Relaxed structures: BiCuSeO

In BiCuSeO, every Se atom was replaced by S or Te. Each began in the structure of BiCuSeO, and the atoms and the lattice relaxed within its symmetry.

BiCuSeO (P4/nmm), relaxed in optB88-vdW (SIESTA):
{"group": "P4/nmm", "origin": 2, "cell": {"a": 3.975, "c": 9.105}, "sites": [["Bi", "2c", 0.25, 0.25, 0.8586], ["Cu", "2b", 0.25, 0.75, 0.5], ["O", "2a", 0.25, 0.75, 0], ["Se", "2c", 0.25, 0.25, 0.3238]]}

BiCuSO (P4/nmm), relaxed in LDA (VASP):
{"group": "P4/nmm", "origin": 2, "cell": {"a": 3.808, "c": 8.418}, "sites": [["Bi", "2c", 0.25, 0.25, 0.8483], ["Cu", "2b", 0.25, 0.75, 0.5], ["O", "2a", 0.25, 0.75, 0], ["S", "2c", 0.25, 0.25, 0.3357]]}

BiCuSO (P4/nmm), relaxed in optB88-vdW (SIESTA):
{"group": "P4/nmm", "origin": 2, "cell": {"a": 3.921, "c": 8.633}, "sites": [["Bi", "2c", 0.25, 0.25, 0.8488], ["Cu", "2b", 0.25, 0.75, 0.5], ["O", "2a", 0.25, 0.75, 0], ["S", "2c", 0.25, 0.25, 0.3326]]}

BiCuTeO (P4/nmm), relaxed in LDA (VASP):
{"group": "P4/nmm", "origin": 2, "cell": {"a": 3.969, "c": 9.44}, "sites": [["Bi", "2c", 0.25, 0.25, 0.871], ["Cu", "2b", 0.25, 0.75, 0.5], ["O", "2a", 0.25, 0.75, 0], ["Te", "2c", 0.25, 0.25, 0.3216]]}

BiCuSO (P4/nmm), held on the lattice of BiCuSeO, relaxed in LDA (VASP):
{"group": "P4/nmm", "origin": 2, "cell": {"a": 3.865, "c": 8.823}, "sites": [["Bi", "2c", 0.25, 0.25, 0.8543], ["Cu", "2b", 0.25, 0.75, 0.5], ["O", "2a", 0.25, 0.75, 0], ["S", "2c", 0.25, 0.25, 0.3405]]}
